Relaxed structures: Ni2In3

In Ni2In3, one Ni atom in 12 was replaced by Mg or Sb. All runs used one cell of 30 atoms, in which the atoms and the lattice relaxed.

Ni2In3 (P-3m1), relaxed in optPBE-vdW (VASP):
{"group": "P-3m1", "cell": {"a": 4.452, "c": 5.39}, "sites": [["In", "1a", 0, 0, 0], ["In", "2d", "1/3", "2/3", 0.3544], ["Ni", "2d", "1/3", "2/3", 0.8577]]}

Mg substituting for Ni in Ni2In3 (P-3m1), 1 in 12, relaxed in r2SCAN (our DFT code):
{"group": "P31m", "cell": {"a": 7.643, "c": 10.702}, "sites": [["In", "1a", 0, 0, 0.1901], ["In", "1a", 0, 0, 0.6706], ["In", "2b", "1/3", "2/3", 0.1779], ["In", "2b", "1/3", "2/3", 0.6714], ["In", "3c", 0, 0.3331, 0.4984], ["In", "3c", 0, 0.3505, 0.012], ["In", "3c", 0, 0.65, 0.8186], ["In", "3c", 0, 0.6642, 0.3237], ["Mg", "1a", 0, 0, 0.9333], ["Ni", "1a", 0, 0, 0.4312], ["Ni", "2b", "1/3", "2/3", 0.4267], ["Ni", "2b", "1/3", "2/3", 0.9275], ["Ni", "3c", 0, 0.6659, 0.5691], ["Ni", "3c", 0, 0.6828, 0.0675]]}

Mg substituting for Ni in Ni2In3 (P-3m1), 1 in 12, relaxed in PBEsol (our DFT code):
{"group": "P31m", "cell": {"a": 7.598, "c": 10.654}, "sites": [["In", "1a", 0, 0, 0.19], ["In", "1a", 0, 0, 0.6709], ["In", "2b", "1/3", "2/3", 0.1782], ["In", "2b", "1/3", "2/3", 0.6718], ["In", "3c", 0, 0.3331, 0.4984], ["In", "3c", 0, 0.3502, 0.0123], ["In", "3c", 0, 0.6497, 0.8184], ["In", "3c", 0, 0.6641, 0.3232], ["Mg", "1a", 0, 0, 0.9324], ["Ni", "1a", 0, 0, 0.4313], ["Ni", "2b", "1/3", "2/3", 0.427], ["Ni", "2b", "1/3", "2/3", 0.9279], ["Ni", "3c", 0, 0.6661, 0.5688], ["Ni", "3c", 0, 0.6829, 0.0675]]}

Mg substituting for Ni in Ni2In3 (P-3m1), 1 in 12, relaxed in optPBE-vdW (VASP):
{"group": "P31m", "cell": {"a": 7.772, "c": 10.874}, "sites": [["In", "1a", 0, 0, 0.1915], ["In", "1a", 0, 0, 0.6722], ["In", "2b", "1/3", "2/3", 0.178], ["In", "2b", "1/3", "2/3", 0.6716], ["In", "3c", 0, 0.3329, 0.4986], ["In", "3c", 0, 0.3516, 0.0114], ["In", "3c", 0, 0.6513, 0.8184], ["In", "3c", 0, 0.6637, 0.3233], ["Mg", "1a", 0, 0, 0.934], ["Ni", "1a", 0, 0, 0.4322], ["Ni", "2b", "1/3", "2/3", 0.4261], ["Ni", "2b", "1/3", "2/3", 0.9265], ["Ni", "3c", 0, 0.6659, 0.5694], ["Ni", "3c", 0, 0.6857, 0.0675]]}

Mg substituting for Ni in Ni2In3 (P-3m1), 1 in 12, relaxed in HSE06 (our DFT code):
{"group": "P31m", "cell": {"a": 7.634, "c": 10.733}, "sites": [["In", "1a", 0, 0, 0.1904], ["In", "1a", 0, 0, 0.6701], ["In", "2b", "1/3", "2/3", 0.1777], ["In", "2b", "1/3", "2/3", 0.6706], ["In", "3c", 0, 0.3333, 0.4984], ["In", "3c", 0, 0.3517, 0.0125], ["In", "3c", 0, 0.6495, 0.8187], ["In", "3c", 0, 0.6641, 0.3242], ["Mg", "1a", 0, 0, 0.9332], ["Ni", "1a", 0, 0, 0.4309], ["Ni", "2b", "1/3", "2/3", 0.4259], ["Ni", "2b", "1/3", "2/3", 0.927], ["Ni", "3c", 0, 0.6662, 0.5697], ["Ni", "3c", 0, 0.6846, 0.0676]]}

Sb substituting for Ni in Ni2In3 (P-3m1), 1 in 12, relaxed in r2SCAN (our DFT code):
{"group": "P31m", "cell": {"a": 7.729, "c": 10.687}, "sites": [["In", "1a", 0, 0, 0.3354], ["In", "1a", 0, 0, 0.7998], ["In", "2b", "1/3", "2/3", 0.3329], ["In", "2b", "1/3", "2/3", 0.8207], ["In", "3c", 0, 0.3364, 0.6754], ["In", "3c", 0, 0.3677, 0.1839], ["In", "3c", 0, 0.6334, 0.9811], ["In", "3c", 0, 0.6647, 0.5029], ["Ni", "1a", 0, 0, 0.5672], ["Ni", "2b", "1/3", "2/3", 0.073], ["Ni", "2b", "1/3", "2/3", 0.5758], ["Ni", "3c", 0, 0.2985, 0.9364], ["Ni", "3c", 0, 0.3292, 0.4289], ["Sb", "1a", 0, 0, 0.0669]]}

Sb substituting for Ni in Ni2In3 (P-3m1), 1 in 12, relaxed in PBEsol (our DFT code):
{"group": "P31m", "cell": {"a": 7.683, "c": 10.638}, "sites": [["In", "1a", 0, 0, 0.1997], ["In", "1a", 0, 0, 0.665], ["In", "2b", "1/3", "2/3", 0.1795], ["In", "2b", "1/3", "2/3", 0.6675], ["In", "3c", 0, 0.3365, 0.3241], ["In", "3c", 0, 0.3673, 0.8161], ["In", "3c", 0, 0.6344, 0.0192], ["In", "3c", 0, 0.6648, 0.4969], ["Ni", "1a", 0, 0, 0.4329], ["Ni", "2b", "1/3", "2/3", 0.4247], ["Ni", "2b", "1/3", "2/3", 0.9276], ["Ni", "3c", 0, 0.2997, 0.0637], ["Ni", "3c", 0, 0.3296, 0.5705], ["Sb", "1a", 0, 0, 0.9323]]}

Sb substituting for Ni in Ni2In3 (P-3m1), 1 in 12, relaxed in optPBE-vdW (VASP):
{"group": "P31m", "cell": {"a": 7.865, "c": 10.881}, "sites": [["In", "1a", 0, 0, 0.3365], ["In", "1a", 0, 0, 0.8004], ["In", "2b", "1/3", "2/3", 0.3332], ["In", "2b", "1/3", "2/3", 0.82], ["In", "3c", 0, 0.3366, 0.6755], ["In", "3c", 0, 0.3677, 0.184], ["In", "3c", 0, 0.634, 0.9805], ["In", "3c", 0, 0.665, 0.5031], ["Ni", "1a", 0, 0, 0.5681], ["Ni", "2b", "1/3", "2/3", 0.0731], ["Ni", "2b", "1/3", "2/3", 0.5761], ["Ni", "3c", 0, 0.2989, 0.9352], ["Ni", "3c", 0, 0.3298, 0.4288], ["Sb", "1a", 0, 0, 0.0693]]}

Sb substituting for Ni in Ni2In3 (P-3m1), 1 in 12, relaxed in HSE06 (our DFT code):
{"group": "P31m", "cell": {"a": 7.728, "c": 10.688}, "sites": [["In", "1a", 0, 0, 0.3352], ["In", "1a", 0, 0, 0.7992], ["In", "2b", "1/3", "2/3", 0.3334], ["In", "2b", "1/3", "2/3", 0.8211], ["In", "3c", 0, 0.3357, 0.5028], ["In", "3c", 0, 0.3678, 0.9817], ["In", "3c", 0, 0.6338, 0.1836], ["In", "3c", 0, 0.6636, 0.6745], ["Ni", "1a", 0, 0, 0.5669], ["Ni", "2b", "1/3", "2/3", 0.073], ["Ni", "2b", "1/3", "2/3", 0.5766], ["Ni", "3c", 0, 0.6715, 0.428], ["Ni", "3c", 0, 0.7041, 0.9376], ["Sb", "1a", 0, 0, 0.0657]]}
